Crystal record: Hf5Ga2C3 (R-3m)

The starting structure is a calculated one, made by putting other elements into a structure from the Materials Project or the Crystallography Open Database and relaxing it with the learned potential PET-OMat.

Structure relaxed by r2SCAN in the program VASP. Relaxed separately: PBEsol (VASP) and the machine-learned potential MACE-MPA-0.

Computing times, on virtual CPUs of a shared AMD EPYC server
Method | k-points | One run
r2SCAN (VASP) | 10×10×10 | 3.7 min on 12 CPUs
PBEsol (VASP) | 10×10×10 | 3.3 min on 16 CPUs
TM (VASP) | 10×10×10 | 33 min on 8 CPUs
MACE-MPA-0 | n/a | under 1 s on 1 CPU
One run is the wall time to compute the 10-atom cell from scratch, at fixed geometry with those k-points, plus any analysis of its bands, orbitals and charges, which differs between methods.

The formation energy's elemental references include diamond-cubic C. The density of states is a broadened average over interpolated bands, and can be 20% or more from the value at the Fermi level itself. The k-mesh alone can make changes of about 3% in the density of states, so its trend here is hardly resolved.

The crystal is trigonal (R-3m). Its primitive cell in extended XYZ format, in Å:
10
Lattice="0 1.6409 -2.8421 0 -3.2817 0 -16.5437 0 1.8947" pbc="T T T"
C -8.272 -1.641 0.947
C -1.384 0 -1.895
C -15.16 -1.641 0.947
Ga -4.8 0 0
Ga -11.743 -1.641 -0.947
Hf 0 0 0
Hf -9.515 0 0
Hf -7.028 -1.641 -0.947
Hf -13.992 0 0
Hf -2.552 -1.641 -0.947

Formation energy (eV/atom): r2SCAN gives −0.970, PBEsol gives −0.887, MACE-MPA-0 gives −0.842
Volume per atom (Å³): r2SCAN gives 15.43, PBEsol gives 15.19, MACE-MPA-0 gives 15.62
Bulk modulus (GPa): MACE-MPA-0 gives 142
Density of states at E_F (states/eV per atom): r2SCAN gives 0.24, PBEsol gives 0.26

It has no band gap in r2SCAN, and the states at the Fermi level are mainly Hf d.

At 0 K, MACE-MPA-0 finds no imaginary vibration in a supercell of 40 atoms.